LaRuRhAs2 (I-4m2)

This crystal was modelled from CaRuRhAs2 (I-4m2) by replacing Ca by La.

Our DFT code relaxed the cell in PBEsol, with our DFT code's soft PAW datasets, plane waves to 420 eV, Gaussian smearing of 0.1 eV. A copy was also relaxed with the hybrid HSE06 (our DFT code).

Computing times, on virtual CPUs of a shared AMD EPYC server
Method | k-points | One run
PBEsol (our DFT code) | 9×9×9 | 37 s on 1 CPU
r2SCAN (our DFT code) | 9×9×9 | 52 s on 1 CPU
HSE06 (our DFT code) | 7×7×7 | 47 s on 4 CPUs
One run is the wall time to compute the 5-atom cell from scratch, at fixed geometry with those k-points, plus any analysis of its bands, orbitals and charges, which differs between methods.

The plasma energy is the unscreened one, from the bands' slopes on the Fermi surface, which was sampled on a fine grid of its own, and not on the k-mesh. It is not the plasmon's energy, which is shifted by transitions between bands. Among metals that have been measured, Drude fits to optical data mostly come within 10% of such values for simple and noble metals. They are up to about 40% lower for transition metals and their compounds, and lower still for strongly correlated ones. The mean over directions is a root mean square. The product ρλ of resistivity and mean free path follows from the Fermi surface alone, which was sampled on a fine grid of its own, and not on the k-mesh. It assumes one mean free path λ for all electrons, and gives neither ρ nor λ by itself. The smaller it is, the less resistivity a thin film's or wire's surfaces add. As a guide to real films it is rough: among metals that have been measured, fits to resistivity against thickness match it for some, and are larger for most, at times tenfold. The mean over directions is a harmonic one. HSE06 tends to make a metal's bands too wide and its moments too large, so a GGA is often nearer to measurement.

data_LaRuRhAs2
_symmetry_space_group_name_H-M 'I-4m2'
_symmetry_Int_Tables_number 119
_cell_length_a 4.067
_cell_length_b 4.067
_cell_length_c 11.219
_cell_angle_alpha 90
_cell_angle_beta 90
_cell_angle_gamma 90
loop_
_atom_site_label
_atom_site_fract_x
_atom_site_fract_y
_atom_site_fract_z
La1 0 0 0
As1 0 0 0.3681
Ru1 0 0.5 0.25
Rh1 0.5 0 0.25

Property | Method and value
Formation energy (eV/atom) | PBEsol gives −0.859, HSE06 gives −1.061
Volume per atom (Å³) | PBEsol gives 18.55, HSE06 gives 18.90
Drude plasma energy (mean over directions), in eV | PBEsol gives 3.61
Resistivity times mean free path, ρλ (mean over directions), in 10⁻¹⁶ Ω m² | PBEsol gives 17.9

It has no band gap in PBEsol. It has none in HSE06 either. VdW-DF2 in the program VASP disagrees on the volume per atom, giving 21.43 Å³.

At 0 K, PBEsol finds an imaginary vibration in a supercell of 320 atoms, which may only come from too few k-points, though PBEsol in the program VASP finds no imaginary vibration at the zone centre.